Relaxed structures: CdZn3S3Se

In strained CdZn3S3Se, one Se atom in 4 was replaced by As or Bi. All runs used one cell of 32 atoms, in which the atoms and the lattice normal to the strained plane relaxed.

CdZn3S3Se (Pm), under +1% of biaxial strain in the (001) plane (on the ordered crystal's own axes), relaxed in PBEsol (VASP):
{"group": "Pm", "cell": {"a": 6.501, "b": 3.942, "c": 6.729, "beta": 90.07}, "sites": [["Cd", "1b", 0.5104, 0.5, 0.8353], ["S", "1a", 0.3631, 0, 0.6546], ["S", "1b", 0.3658, 0.5, 0.1826], ["S", "1b", 0.8988, 0.5, 0.8315], ["Se", "1a", 0.8651, 0, 0.3307], ["Zn", "1a", 0.0056, 0, 0.6699], ["Zn", "1a", 0.4849, 0, 0.3327], ["Zn", "1b", 0.0064, 0.5, 0.1627]]}

As substituting for Se in CdZn3S3Se (Pm), under +1% of biaxial strain in the (001) plane (on the ordered crystal's own axes), 1 in 4, relaxed in PBEsol (VASP):
32
Lattice="-6.4912 0 -6.725 6.5112 0 -6.734 6.5012 -7.8841 -0.0045" pbc="T T T"
S 2.368 -1.974 -12.217
Zn 3.164 -3.932 -11.217
Se -0.868 0 -11.236
S 2.342 0 -9.058
Zn 0.052 -3.956 -8.954
S 2.375 -3.945 -9.049
Zn 6.553 -3.928 -8.959
S -4.116 0 -9.026
Zn 0.031 0 -8.951
S 5.851 -5.901 -7.882
Cd 9.834 -5.929 -7.86
S -0.65 -1.983 -7.878
Cd 3.333 -1.956 -7.856
S 5.856 -1.971 -7.86
Cd 3.325 -5.91 -7.812
Cd -3.176 -1.974 -7.808
Zn 6.584 -5.99 -5.663
Zn 0.082 -1.894 -5.659
Zn 0.04 -5.895 -5.634
Zn 6.541 -1.989 -5.639
S 2.358 -5.91 -5.488
S 8.914 -5.909 -5.512
S 2.413 -1.975 -5.507
Zn 3.154 -3.952 -4.487
Se 5.63 -3.994 -4.513
Se -0.871 -3.89 -4.509
Zn -3.29 0 -4.479
As -0.895 0 -4.49
Zn 3.153 0 -4.471
S 2.365 -3.939 -2.319
Zn 0.035 0 -2.274
S 5.846 -5.913 -1.131

Bi substituting for Se in CdZn3S3Se (Pm), under +1% of biaxial strain in the (001) plane (on the ordered crystal's own axes), 1 in 4, spin-polarized, relaxed in PBEsol (VASP):
32
Lattice="-6.4996 0 -6.8333 6.5027 0 -6.8264 6.5012 -7.8841 0.0035" pbc="T T T"
S 2.293 -2.003 -12.411
Zn 3.154 -3.912 -11.374
Se -0.892 0 -11.383
S 2.381 -3.953 -9.197
S 2.281 0 -9.162
Zn 0.059 -3.997 -9.106
Zn 6.56 -3.887 -9.102
S -4.065 0 -9.141
Zn -0.026 0 -9.078
S 5.838 -5.86 -8.045
Cd 9.837 -5.929 -8.001
S -0.664 -2.024 -8.048
Cd 3.336 -1.955 -8.004
Cd 3.311 -5.895 -7.89
Cd -3.19 -1.99 -7.893
S 5.854 -1.989 -7.909
Zn 6.692 -5.862 -5.897
Zn 0.191 -2.022 -5.9
Zn -0.033 -5.86 -5.676
Zn 6.468 -2.024 -5.672
S 2.291 -5.881 -5.581
S 8.983 -5.894 -5.609
S 2.481 -1.99 -5.613
Se 5.629 -4.057 -4.555
Se -0.872 -3.827 -4.558
Zn -3.537 0 -4.554
Zn 3.152 -3.972 -4.544
Bi -0.925 0 -4.526
Zn 3.133 0 -4.519
S 2.38 -3.931 -2.367
Zn 0.11 0 -2.119
S 5.853 -5.895 -1.079
